Relaxed structures: La4Ni3O8

In La4Ni3O8, one Ni atom in 6 (site 1 of 2) was replaced by Li or Si. All runs used one cell of 30 atoms, in which the atoms and the lattice relaxed.

Li substituting for Ni (site 1 of 2) in La4Ni3O8 (I4/mmm), 1 in 6, spin-polarized, relaxed in r2SCAN:
{"group": "Cmmm", "cell": {"a": 5.597, "b": 26.131, "c": 5.597}, "sites": [["La", "4i", 0, 0.2992, 0], ["La", "4i", 0, 0.4338, 0], ["La", "4j", 0, 0.0662, 0.5], ["La", "4j", 0, 0.2009, 0.5], ["Li", "2a", 0, 0, 0], ["Ni", "2c", 0, 0.5, 0.5], ["Ni", "4i", 0, 0.1237, 0], ["Ni", "4j", 0, 0.3759, 0.5], ["O", "8m", 0.25, 0.25, 0.2498], ["O", "8o", 0.2397, 0.5, 0.2603], ["O", "16r", 0.2495, 0.1255, 0.2495]]}

Li substituting for Ni (site 1 of 2) in La4Ni3O8 (I4/mmm), 1 in 6, spin-polarized, relaxed in PBEsol (doubtful):
{"group": "Cmmm", "cell": {"a": 5.526, "b": 25.975, "c": 5.526}, "sites": [["La", "4i", 0, 0.2994, 0], ["La", "4i", 0, 0.4341, 0], ["La", "4j", 0, 0.0659, 0.5], ["La", "4j", 0, 0.2006, 0.5], ["Li", "2a", 0, 0, 0], ["Ni", "2c", 0, 0.5, 0.5], ["Ni", "4i", 0, 0.1227, 0], ["Ni", "4j", 0, 0.3772, 0.5], ["O", "8m", 0.25, 0.25, 0.2498], ["O", "8o", 0.2409, 0.5, 0.2591], ["O", "16r", 0.2496, 0.1258, 0.2496]]}

Li substituting for Ni (site 1 of 2) in La4Ni3O8 (I4/mmm), 1 in 6, spin-polarized, relaxed in r2SCAN+rVV10:
{"group": "Cmmm", "cell": {"a": 5.58, "b": 26.012, "c": 5.58}, "sites": [["La", "4i", 0, 0.2994, 0], ["La", "4i", 0, 0.4339, 0], ["La", "4j", 0, 0.0661, 0.5], ["La", "4j", 0, 0.2007, 0.5], ["Li", "2a", 0, 0, 0], ["Ni", "2c", 0, 0.5, 0.5], ["Ni", "4i", 0, 0.1238, 0], ["Ni", "4j", 0, 0.3758, 0.5], ["O", "8m", 0.25, 0.25, 0.2498], ["O", "8o", 0.2401, 0.5, 0.2599], ["O", "16r", 0.2495, 0.1256, 0.2495]]}

Li substituting for Ni (site 1 of 2) in La4Ni3O8 (I4/mmm), 1 in 6, spin-polarized, relaxed in HSE06:
{"group": "Cmmm", "cell": {"a": 5.61, "b": 25.94, "c": 5.61}, "sites": [["La", "4i", 0, 0.299, 0], ["La", "4i", 0, 0.4336, 0], ["La", "4j", 0, 0.0664, 0.5], ["La", "4j", 0, 0.2011, 0.5], ["Li", "2a", 0, 0, 0], ["Ni", "2c", 0, 0.5, 0.5], ["Ni", "4i", 0, 0.1241, 0], ["Ni", "4j", 0, 0.3754, 0.5], ["O", "8m", 0.25, 0.25, 0.2498], ["O", "8o", 0.2393, 0.5, 0.2607], ["O", "16r", 0.2497, 0.1249, 0.2497]]}

Si substituting for Ni (site 1 of 2) in La4Ni3O8 (I4/mmm), 1 in 6, spin-polarized, relaxed in r2SCAN:
30
Lattice="3.9623 3.9623 0 -3.9623 3.9623 0 -1.9812 1.9812 13.1441" pbc="T T T"
Ni -0.015 3.969 0.081
Si -0.015 7.931 0.363
La -1.996 5.95 1.851
La 1.966 5.95 1.851
Ni -0.015 7.931 2.889
Ni -0.015 3.969 3.133
O -0.015 1.987 3.349
O -1.996 3.969 3.349
O 1.966 3.969 3.349
O -0.015 5.95 3.349
La -1.996 5.95 5.3
La 1.966 5.95 5.3
O -0.015 1.987 6.587
O -1.997 3.969 6.587
O 1.967 3.969 6.587
O -0.015 5.951 6.587
La -0.015 3.969 7.866
La -0.015 7.931 7.869
O -1.996 3.966 9.851
O -3.98 5.95 9.851
Ni -1.996 5.95 9.935
O -0.012 5.95 9.851
Ni 1.966 5.95 9.894
O -1.996 7.934 9.851
La -0.015 3.969 11.363
La -0.015 7.931 11.364
O -1.996 3.776 13.112
O -4.17 5.95 13.112
O 0.178 5.95 13.112
O -1.996 8.124 13.112

Si substituting for Ni (site 1 of 2) in La4Ni3O8 (I4/mmm), 1 in 6, spin-polarized, relaxed in r2SCAN+rVV10:
30
Lattice="3.949 3.949 0 -3.949 3.949 0 -1.9745 1.9745 13.0853" pbc="T T T"
Ni -0.015 3.955 0.076
Si -0.015 7.904 0.359
La -1.989 5.93 1.837
La 1.96 5.93 1.837
Ni -0.015 7.904 2.883
Ni -0.015 3.955 3.127
O -0.015 1.982 3.338
O -1.988 3.955 3.338
O 1.958 3.955 3.338
O -0.015 5.928 3.338
La -1.989 5.93 5.272
La 1.96 5.93 5.272
O -0.015 1.98 6.558
O -1.99 3.955 6.558
O 1.96 3.955 6.558
O -0.015 5.931 6.558
La -0.015 3.955 7.836
La -0.015 7.904 7.838
O -1.989 3.953 9.802
O -3.966 5.93 9.802
O -0.012 5.93 9.802
O -1.989 7.907 9.802
Ni -1.989 5.93 9.889
Ni 1.96 5.93 9.851
La -0.015 3.955 11.313
La -0.015 7.904 11.314
O -1.989 3.769 13.053
O -4.15 5.93 13.053
O 0.171 5.93 13.053
O -1.989 8.091 13.053
